Relaxed structures: Ni5Cu4

One point defect at a time was put into Ni5Cu4: Cu-on-Ni antisite (next to 6 Cu and 6 Ni); Cu vacancy. The perfect cell has 27 atoms. Its lattice was held, and the atoms relaxed.

Ni5Cu4 (I4/mmm), spin-polarized, relaxed in r2SCAN:
{"group": "I4/mmm", "cell": {"a": 7.459, "c": 3.518}, "sites": [["Cu", "8i", 0, 0.3312, 0], ["Ni", "2a", 0, 0, 0], ["Ni", "8h", 0.1643, 0.1643, 0.5]]}

A neutral Cu-on-Ni antisite (next to 6 Cu and 6 Ni) in Ni5Cu4 (I4/mmm), 27-atom cell, spin-polarized, relaxed in r2SCAN:
{"group": "Fmm2", "cell": {"a": 10.549, "b": 10.553, "c": 10.549}, "sites": [["Cu", "4a", 0, 0, 0.3329], ["Cu", "8d", 0.1655, 0, 0.165], ["Cu", "8d", 0.1656, 0, 0.8347], ["Cu", "16e", 0.1656, 0.1667, 0.3345], ["Cu", "16e", 0.1659, 0.1667, 0.6658], ["Ni", "4a", 0, 0, 0.0003], ["Ni", "4a", 0, 0, 0.6641], ["Ni", "8c", 0, 0.1661, 0.5007], ["Ni", "8c", 0, 0.1672, 0.8362], ["Ni", "8c", 0, 0.1685, 0.163], ["Ni", "8d", 0.1654, 0, 0.502], ["Ni", "16e", 0.1647, 0.1669, 0.9996]]}

A neutral Cu-on-Ni antisite (next to 6 Cu and 6 Ni) in Ni5Cu4 (I4/mmm), 27-atom cell, spin-polarized, relaxed in PBEsol:
{"group": "Fmm2", "cell": {"a": 10.451, "b": 10.526, "c": 10.526}, "sites": [["Cu", "4a", 0, 0, 0.3337], ["Cu", "8c", 0, 0.1654, 0.165], ["Cu", "8c", 0, 0.1656, 0.8346], ["Cu", "16e", 0.1666, 0.1658, 0.6656], ["Cu", "16e", 0.167, 0.1655, 0.3346], ["Ni", "4a", 0, 0, 0], ["Ni", "4a", 0, 0, 0.665], ["Ni", "8c", 0, 0.1661, 0.501], ["Ni", "8d", 0.1669, 0, 0.5009], ["Ni", "8d", 0.1669, 0, 0.8348], ["Ni", "8d", 0.168, 0, 0.1642], ["Ni", "16e", 0.1668, 0.1655, 0.9998]]}

A neutral Cu vacancy in Ni5Cu4 (I4/mmm), 27-atom cell, spin-polarized, relaxed in r2SCAN:
{"group": "Imm2", "cell": {"a": 7.459, "b": 10.553, "c": 7.459}, "sites": [["Cu", "2b", 0, 0.5, 0.3323], ["Cu", "4c", 0.1686, 0, 0.5005], ["Cu", "4d", 0, 0.1675, 0.3318], ["Cu", "4d", 0, 0.1677, 0.6693], ["Cu", "8e", 0.1673, 0.3354, 0.5015], ["Ni", "2b", 0, 0.5, 0.9937], ["Ni", "4c", 0.1647, 0, 0.837], ["Ni", "4c", 0.1661, 0, 0.1657], ["Ni", "4d", 0, 0.1672, 0.9997], ["Ni", "8e", 0.1624, 0.336, 0.8341], ["Ni", "8e", 0.1645, 0.3335, 0.1637]]}

A neutral Cu vacancy in Ni5Cu4 (I4/mmm), 27-atom cell, spin-polarized, relaxed in PBEsol:
{"group": "Imm2", "cell": {"a": 7.443, "b": 10.451, "c": 7.443}, "sites": [["Cu", "2a", 0, 0, 0.3318], ["Cu", "4c", 0.1691, 0.5, 0.5004], ["Cu", "4d", 0, 0.3323, 0.6696], ["Cu", "4d", 0, 0.3326, 0.3316], ["Cu", "8e", 0.1675, 0.1645, 0.5016], ["Ni", "2a", 0, 0, 0.9948], ["Ni", "4c", 0.1655, 0.5, 0.836], ["Ni", "4c", 0.1663, 0.5, 0.1664], ["Ni", "4d", 0, 0.3328, 0.9997], ["Ni", "8e", 0.1631, 0.1637, 0.8327], ["Ni", "8e", 0.1656, 0.1667, 0.165]]}
